Relaxed structures: Ce2TeI2

Sheets with different numbers of (0001) layers were taken from layered Ce2TeI2, stacked as in the bulk. Indices refer to the conventional cell of the ordered crystal (R-3m). Each sheet stands free in vacuum, and its atoms and in-plane lattice relaxed.

A sheet of Ce2TeI2 (R-3m), 1 layer, spin-polarized, relaxed in PBE+D3(BJ) (VASP):
5
Lattice="4.3493 0 0 -2.1746 3.7666 0 0 0 20.616" pbc="T T F"
I 2.175 1.256 6.469
Ce 0 0 8.501
Te 0 2.511 10.308
Ce 2.175 1.256 12.115
I 0 0 14.147

A sheet of Ce2TeI2 (R-3m), 2 layers, spin-polarized, relaxed in PBE+D3(BJ) (VASP):
10
Lattice="4.3476 0 0 -2.1738 3.7652 0 0 0 31.4614" pbc="T T F"
I 2.174 1.255 6.423
Ce 0 0 8.456
Te 0 2.51 10.263
Ce 2.174 1.255 12.07
I 0 0 14.091
I 0 2.51 17.371
Ce 2.174 1.255 19.392
Te 0 0 21.198
Ce 0 2.51 23.006
I 2.174 1.255 25.039
